Computed properties of SrCaSn2Te4 (P2/m)

The starting structure is a calculated one from the Alexandria database (agm004858324).

The geometry is from r2SCAN (our DFT code, 500 eV cutoff) under symmetry constraints. Values from the hybrid HSE06 (our DFT code), PBEsol (our DFT code) and the machine-learned potential PET-OMat-S follow a separate relaxation.

Computing times, on virtual CPUs of a shared Intel Xeon server
Method | k-points | One run
r2SCAN (our DFT code) | 4×6×4 | 2.5 min on 2 CPUs
PBEsol (our DFT code) | 4×6×4 | 2.6 min on 1 CPU
r2SCAN+SOC (our DFT code) | 4×6×4 | 3 min on 4 CPUs
DD-PBE0 (VASP) | 2×4×2 | not given
HSE06 (our DFT code) | 2×4×2 | 3 min on 1 CPU
PET-OMat-S | n/a | under 1 s on 1 CPU
One run is the wall time to compute the 8-atom cell from scratch, at fixed geometry with those k-points, plus any analysis of its bands, orbitals and charges, which differs between methods. One run of DD-PBE0 (VASP) leaves out the run for its permittivity. Semilocal runs correct the energies, forces and stresses of HSE06 (our DFT code) for a coarse k-mesh, and a single run's time leaves them out.

Spin-orbit coupling is left out of the properties listed below, though the crystal holds Te. The HSE06 k-mesh is coarse, which can put its gap about 0.05 eV off.

Property | r2SCAN | HSE06 | PBEsol | PET-OMat-S
Band gap (eV) | 1.39 | 1.58 | 1.01 | n/a
Formation energy (eV/atom) | −1.067 | −1.033 | −0.942 | −0.957
Volume per atom (Å³) | 34.21 | 34.04 | 32.82 | 34.63
Bulk modulus (GPa) | n/a | n/a | n/a | 36
Harmonic-mean electron mass (m_e) | 0.223 | 0.211 | n/a | n/a
Harmonic-mean hole mass (m_e) | 0.28 | 0.30 | n/a | n/a
Mean electronic permittivity | 10.40 | n/a | n/a | n/a

In r2SCAN the gap is direct; the valence edge is mainly Te p and Sn s; the conduction edge is mainly Sn p and Te s. VdW-DF2 in the program VASP disagrees on the volume per atom, giving 37.65 Å³.

At 0 K, r2SCAN finds no imaginary vibration at the zone centre.

The crystal is monoclinic, P2/m (No. 10), with a = 7.931 Å, b = 4.577 Å, c = 7.989 Å, β = 109.3°. Its sites are Ca 1e (1/2, 1/2, 0); Sr 1a (0, 0, 0); Sn 1f (0, 1/2, 1/2), 1g (1/2, 0, 1/2); Te 2m (0.744, 0, 0.253), 2n (0.259, 1/2, 0.257). Sr has 6 Te at 3.30 Å; Ca has 6 Te at 3.23 to 3.24 Å; Sn has 6 Te at 3.19 to 3.26 Å.